MgSnSTe (P4/mmm)

MgSnSTe was modelled from PbSnSTe (P4/mmm; itself made from PbSnSeTe by substitution) by replacing Pb by Ge, then replacing Ge by Mg.

Method
VASP relaxed the cell in PBE, with PBE PAW potentials (Mg, S, Sn_d, Te), a 500 eV cutoff, Gaussian smearing of 0.1 eV. A copy was also relaxed with the machine-learned potential PET-MAD-S 1.6 and r2SCAN (our DFT code).

Computing times, on virtual CPUs of a shared Intel Xeon (Granite Rapids) server
Method | k-points | One run
PBE (VASP) | 9×9×6 | not given
r2SCAN (our DFT code) | 9×9×6 | 15 s on 1 CPU
PET-MAD-S 1.6 | n/a | under 1 s on 1 CPU
One run is the wall time to compute the 4-atom cell from scratch, at fixed geometry with those k-points, plus any analysis of its bands, orbitals and charges, which differs between methods.

A machine-learned potential finds that this structure, once disturbed, distorts and gains at least 52 meV per atom. The density of states is a broadened average over interpolated bands, and can be 20% or more from the value at the Fermi level itself. The formation energy's elemental references include the S8 molecule.

Structure
The crystal is tetragonal, P4/mmm (No. 123), with a = 4.133 Å, c = 6.106 Å. Its sites are S 1b (0, 0, 1/2); Sn 1d (1/2, 1/2, 1/2); Te 1c (1/2, 1/2, 0); Mg 1a (0, 0, 0).

Properties
Formation energy (eV/atom): PBE gives −0.578, PET-MAD-S 1.6 gives −0.696, r2SCAN gives −0.671
Volume per atom (Å³): PBE gives 26.08, PET-MAD-S 1.6 gives 25.62, r2SCAN gives 25.68
Bulk modulus (GPa): PBE gives 50, PET-MAD-S 1.6 gives 53
Density of states at E_F (states/eV per atom): PBE gives 0.10, r2SCAN gives 0.07
Shear modulus (GPa): PBE gives 28, PET-MAD-S 1.6 gives 31
Highest phonon at Γ (cm⁻¹): PBE gives 193, PET-MAD-S 1.6 gives 208, r2SCAN gives 200

It has no band gap in PBE.

Stability
At 0 K, PBE finds it unstable, with imaginary vibration at the zone centre (down to 166i cm⁻¹).